Tetragonal NiCo6Al from first principles

This crystal was modelled from NiCu6Al (P4/mmm; itself made from Cu3Al by substitution) by replacing Cu by Co.

How was it computed?
We optimised the atoms and lattice with plane-wave r2SCAN in our DFT code, keeping the symmetry. For comparison we relaxed it with the hybrid HSE06 (our DFT code) and PBEsol (our DFT code).

Computing times, on virtual CPUs of a shared Intel Xeon server
Method | k-points | One run
r2SCAN (our DFT code) | 11×11×6 | 1.9 min on 4 CPUs
PBEsol (our DFT code) | 11×11×6 | 2.5 min on 1 CPU
mBEEF (VASP) | 11×11×6 | not given
r2SCAN+rVV10 (our DFT code) | 11×11×6 | 92 s on 2 CPUs
HSE06 (our DFT code) | 9×9×5 | 3.9 min on 12 CPUs
One run is the wall time to compute the 8-atom cell from scratch, at fixed geometry with those k-points, plus any analysis of its bands, orbitals and charges, which differs between methods.

r2SCAN tends to overstate a metal's moments. HSE06 tends to make a metal's bands too wide and its moments too large, so a GGA is often nearer to measurement. Bulk NiCo6Al was computed with parallel spins. At its relaxed geometry under PBEsol, the lower of two antiparallel starts ends within 15 meV per magnetic atom, so the true order is left open. That test may not hold for r2SCAN, which finds much larger moments.

Where are the atoms?
data_NiCo6Al
_symmetry_space_group_name_H-M 'P4/mmm'
_symmetry_Int_Tables_number 123
_cell_length_a 3.531
_cell_length_b 3.531
_cell_length_c 7.128
_cell_angle_alpha 90
_cell_angle_beta 90
_cell_angle_gamma 90
loop_
_atom_site_label
_atom_site_fract_x
_atom_site_fract_y
_atom_site_fract_z
Al1 0.5 0.5 0.5
Ni1 0 0 0
Co1 0 0 0.5
Co2 0 0.5 0.2417
Co3 0.5 0.5 0

What does the calculation predict?
Formation energy (eV/atom): r2SCAN gives −0.098, HSE06 gives −0.275, PBEsol gives −0.087
Spin moment per atom (μB): r2SCAN gives 1.38, HSE06 gives 1.46, PBEsol gives 1.14
Volume per atom (Å³): r2SCAN gives 11.11, HSE06 gives 11.76, PBEsol gives 10.68
Bulk modulus (GPa): r2SCAN gives 181, PBEsol gives 217

It has no band gap in r2SCAN, and the states at the Fermi level are mainly Co d. It has none in HSE06 either.

What is known of its stability?
At 0 K, PBEsol finds no imaginary vibration at the zone centre.